Relaxed structures: Ti2HfCN2

The amount of V in Ti2HfCN2 was varied, by putting it in place of one Ti atom (next to 3 C and 3 N) in cells of 24 and 12 atoms. In each cell the atoms and the lattice relaxed.

Ti2HfCN2 (P3m1), relaxed in r2SCAN (VASP):
{"group": "P3m1", "cell": {"a": 3.104, "c": 7.539}, "sites": [["C", "1a", 0, 0, 0.5103], ["Hf", "1b", "1/3", "2/3", 0.3353], ["N", "1b", "1/3", "2/3", 0.8378], ["N", "1c", "2/3", "1/3", 0.1545], ["Ti", "1a", 0, 0, 0.9899], ["Ti", "1c", "2/3", "1/3", 0.6723]]}

Ti2HfCN2 (P3m1), relaxed in SCAN (VASP):
{"group": "P3m1", "cell": {"a": 3.097, "c": 7.526}, "sites": [["C", "1a", 0, 0, 0.5101], ["Hf", "1b", "1/3", "2/3", 0.3358], ["N", "1b", "1/3", "2/3", 0.8378], ["N", "1c", "2/3", "1/3", 0.1545], ["Ti", "1a", 0, 0, 0.9901], ["Ti", "1c", "2/3", "1/3", 0.6716]]}

V substituting for Ti (next to 3 C and 3 N) in Ti2HfCN2 (P3m1), 12.5% V, relaxed in r2SCAN (VASP):
{"group": "P3m1", "cell": {"a": 6.198, "c": 7.502}, "sites": [["C", "1c", "2/3", "1/3", 0.5105], ["C", "3d", 0.1654, 0.3309, 0.5126], ["Hf", "1b", "1/3", "2/3", 0.3379], ["Hf", "3d", 0.3327, 0.1663, 0.3364], ["N", "1a", 0, 0, 0.1542], ["N", "1b", "1/3", "2/3", 0.8373], ["N", "3d", 0.3346, 0.1673, 0.8373], ["N", "3d", 0.5001, 0.0002, 0.1545], ["Ti", "1c", "2/3", "1/3", 0.9904], ["Ti", "3d", 0.1645, 0.329, 0.9863], ["Ti", "3d", 0.5004, 0.0008, 0.6737], ["V", "1a", 0, 0, 0.6676]]}

V substituting for Ti (next to 3 C and 3 N) in Ti2HfCN2 (P3m1), 12.5% V, relaxed in PBEsol (Quantum ESPRESSO):
{"group": "P3m1", "cell": {"a": 6.153, "c": 7.451}, "sites": [["C", "1c", "2/3", "1/3", 0.5123], ["C", "3d", 0.165, 0.33, 0.5146], ["Hf", "1b", "1/3", "2/3", 0.3378], ["Hf", "3d", 0.3329, 0.1665, 0.3353], ["N", "1a", 0, 0, 0.1526], ["N", "1b", "1/3", "2/3", 0.8366], ["N", "3d", 0.0001, 0.5001, 0.1527], ["N", "3d", 0.3335, 0.1668, 0.8362], ["Ti", "1c", "2/3", "1/3", 0.9902], ["Ti", "3d", 0.1648, 0.3296, 0.9867], ["Ti", "3d", 0.5006, 0.0013, 0.675], ["V", "1a", 0, 0, 0.6686]]}

V substituting for Ti (next to 3 C and 3 N) in Ti2HfCN2 (P3m1), 25% V, relaxed in r2SCAN (VASP):
12
Lattice="3.0935 0 0 -1.5468 2.6791 0 0 0 14.9228" pbc="T T T"
N 1.547 0.893 1.2
Hf 0 1.786 2.567
C 0 0 3.88
V 1.547 0.893 5.01
N 0 1.786 6.219
Ti 0 0 7.29
N 1.547 0.893 8.57
Hf 0 1.786 9.939
C 0 0 11.252
Ti 1.547 0.893 12.479
N 0 1.786 13.729
Ti 0 0 14.863

V substituting for Ti (next to 3 C and 3 N) in Ti2HfCN2 (P3m1), 25% V, relaxed in PBEsol (Quantum ESPRESSO):
12
Lattice="3.0707 0 0 -1.5354 2.6593 0 0 0 14.826" pbc="T T T"
N 1.535 0.886 1.18
Hf 0 1.773 2.542
C 0 0 3.873
V 1.535 0.886 4.991
N 0 1.773 6.162
Ti 0 0 7.251
N 1.535 0.886 8.499
Hf 0 1.773 9.868
C 0 0 11.194
Ti 1.535 0.886 12.405
N 0 1.773 13.634
Ti 0 0 14.771

V substituting for Ti (next to 3 C and 3 N) in Ti2HfCN2 (P3m1), 25% V, relaxed in SCAN (VASP):
12
Lattice="3.0862 0 0 -1.5431 2.6727 0 0 0 14.8898" pbc="T T T"
N 1.543 0.891 1.2
Hf 0 1.782 2.57
C 0 0 3.873
V 1.543 0.891 5.003
N 0 1.782 6.2
Ti 0 0 7.273
N 1.543 0.891 8.547
Hf 0 1.782 9.917
C 0 0 11.223
Ti 1.543 0.891 12.445
N 0 1.782 13.698
Ti 0 0 14.835
